Relaxed structures: NiSi

Films of NiSi with (001) faces were cut to different thicknesses. Each has the bulk's composition, and bare surfaces. The in-plane lattice was held at the bulk's, and all atoms relaxed.

NiSi (Pnma), relaxed in LDA (CP2K):
{"group": "Pnma", "cell": {"a": 5.066, "b": 3.309, "c": 5.47}, "sites": [["Ni", "4c", 0.0088, 0.25, 0.8131], ["Si", "4c", 0.1796, 0.25, 0.4139]]}

The (001) surface of NiSi (Pnma), 5.6 Å film, relaxed in PBE (VASP):
8
Lattice="5.1965 0 0 0 3.3412 0 0 0 17.7046" pbc="T T F"
Si 3.533 0.835 6.747
Ni 5.045 2.506 7.216
Ni 2.531 2.506 7.856
Si 0.962 0.835 8.282
Si 4.235 2.506 9.423
Ni 2.665 0.835 9.848
Ni 0.151 0.835 10.489
Si 1.664 2.506 10.958

The (001) surface of NiSi (Pnma), 5.6 Å film, relaxed in LDA (CP2K):
8
Lattice="5.0659 0 0 0 3.3079 0 0 0 17.7046" pbc="T T F"
Si 3.456 0.827 6.857
Ni 4.913 2.481 7.268
Ni 2.458 2.481 7.894
Si 0.939 0.827 8.265
Si 4.127 2.481 9.439
Ni 2.608 0.827 9.81
Ni 0.153 0.827 10.436
Si 1.61 2.481 10.848

The (001) surface of NiSi (Pnma), 8.4 Å film, relaxed in PBE (VASP):
12
Lattice="5.1965 0 0 0 3.3412 0 0 0 20.5198" pbc="T T F"
Si 3.577 0.835 6.672
Ni 5.099 2.506 7.174
Ni 2.555 2.506 7.803
Si 0.959 0.835 8.332
Si 4.248 2.506 9.329
Ni 2.64 0.835 9.926
Ni 0.041 0.835 10.594
Si 1.65 2.506 11.191
Si 3.558 0.835 12.187
Ni 5.153 2.506 12.716
Ni 2.5 2.506 13.346
Si 0.979 0.835 13.848

The (001) surface of NiSi (Pnma), 8.4 Å film, relaxed in LDA (CP2K):
12
Lattice="5.0659 0 0 0 3.3079 0 0 0 20.5198" pbc="T T F"
Si 3.488 0.827 6.819
Ni 4.967 2.481 7.269
Ni 2.482 2.481 7.889
Si 0.94 0.827 8.371
Si 4.142 2.481 9.389
Ni 2.58 0.827 9.922
Ni 0.047 0.827 10.598
Si 1.609 2.481 11.131
Si 3.473 0.827 12.149
Ni 5.015 2.481 12.631
Ni 2.434 2.481 13.25
Si 0.955 0.827 13.701

The (001) surface of NiSi (Pnma), 11.3 Å film, relaxed in PBE (VASP):
16
Lattice="5.1965 0 0 0 3.3412 0 0 0 23.3351" pbc="T T F"
Si 3.583 0.835 6.706
Ni 5.095 2.506 7.168
Ni 2.545 2.506 7.817
Si 0.943 0.835 8.339
Si 4.246 2.506 9.334
Ni 2.632 0.835 9.921
Ni 0.043 0.835 10.6
Si 1.665 2.506 11.206
Si 3.532 0.835 12.129
Ni 5.154 2.506 12.735
Ni 2.565 2.506 13.414
Si 0.951 0.835 14.001
Si 4.254 2.506 14.996
Ni 2.652 0.835 15.518
Ni 0.101 0.835 16.167
Si 1.613 2.506 16.629

The (001) surface of NiSi (Pnma), 11.3 Å film, relaxed in LDA (CP2K):
16
Lattice="5.0659 0 0 0 3.3079 0 0 0 23.3351" pbc="T T F"
Si 3.484 0.827 6.86
Ni 4.962 2.481 7.305
Ni 2.476 2.481 7.937
Si 0.928 0.827 8.41
Si 4.142 2.481 9.427
Ni 2.572 0.827 9.965
Ni 0.045 0.827 10.64
Si 1.619 2.481 11.196
Si 3.447 0.827 12.139
Ni 5.02 2.481 12.695
Ni 2.494 2.481 13.37
Si 0.924 0.827 13.908
Si 4.138 2.481 14.925
Ni 2.589 0.827 15.398
Ni 0.104 0.827 16.03
Si 1.581 2.481 16.475
